Computed properties of CrTe2F (R-3m)

The starting structure is a calculated one from the Alexandria database (agm002765260).

PBEsol: plane-wave DFT (VASP), gave the structure
HSE06: hybrid DFT (VASP), at the PBEsol geometry
PET-OMat-S: machine-learned potential, relaxed for itself
MS-B86bl: meta-GGA DFT (VASP), at the PBEsol geometry

Computing times, on virtual CPUs of a shared AMD EPYC server
Method | k-points | One run
PBEsol (VASP) | 11×11×11 | not given
MS-B86bl (VASP) | 11×11×11 | not given
r2SCAN (VASP) | 11×11×11 | not given
HSE06 (VASP) | 10×10×10 | not given
PET-OMat-S | n/a | under 1 s on 1 CPU
PBEsol+DMFT (w2dynamics) | 10×10×10 | 8.5 min on 8 CPUs
One run is the wall time to compute the 4-atom cell from scratch, at fixed geometry with those k-points, plus any analysis of its bands, orbitals and charges, which differs between methods. HSE06 (VASP) takes its exact exchange from every second k-point along each axis. DMFT's k-points and times are for primitive cells, which can have fewer atoms, and one run covers its bands and all the iterations of its loop.

A machine-learned potential finds that this structure, once disturbed, distorts and gains at least 74 meV per atom. The Fermi velocity is from interpolated bands, which at times puts it 10 to 20% too low. HSE06 tends to make a metal's bands too wide and its moments too large, so a GGA is often nearer to measurement. MS-B86bl is a meta-GGA “made simple”, meant for molecules on metals. The density of states is a broadened average over interpolated bands, and can be 20% or more from the value at the Fermi level itself. Bulk CrTe2F was computed with parallel spins. At its relaxed geometry under PBEsol, one antiparallel start ends about 90 meV per magnetic atom higher, and no other order was tried.

The crystal is trigonal (R-3m). Its primitive cell in POSCAR format:
CrTe2F
1.0
-3.9887 0 0
1.9944 -3.4543 0
1.9944 1.1514 7.1664
F Cr Te
1 1 2
Direct
0 0.5 0.5
0 0 0
0.7893 0.3947 0.184
0.2107 0.6053 0.816

Formation energy (eV/atom): PBEsol gives −0.516
Spin moment per atom (μB): PBEsol gives 0.67, HSE06 gives 0.74, MS-B86bl gives 0.70
Volume per atom (Å³): PBEsol gives 24.69, PET-OMat-S gives 28.49
Density of states at E_F (states/eV per atom): PBEsol gives 0.56, HSE06 gives 0.25, MS-B86bl gives 0.42
Mean Fermi velocity (10⁵ m/s): PBEsol gives 3.5, MS-B86bl gives 3.9

It has no band gap in PBEsol, and the states at the Fermi level are mainly Cr d and Te p. It has none in HSE06 either. r2SCAN in the program VASP disagrees on the formation energy, giving −0.674 eV/atom. Dynamical mean-field theory (PBEsol+DMFT in w2dynamics; U = 5.7 eV and J = 0.7 eV on Cr d; a static U of 12 eV on F p and 2 eV on Te p) describes the paramagnet at 600 K. Such results depend on U and J, and some true Mott insulators stay metals. The paramagnet is a bad metal, in which d electrons of Cr scatter too strongly to form quasiparticles, so it has no mass enhancement. It has unscreened d moments of up to 3.1 μB.

At 0 K, PET-OMat-S finds it unstable against strain.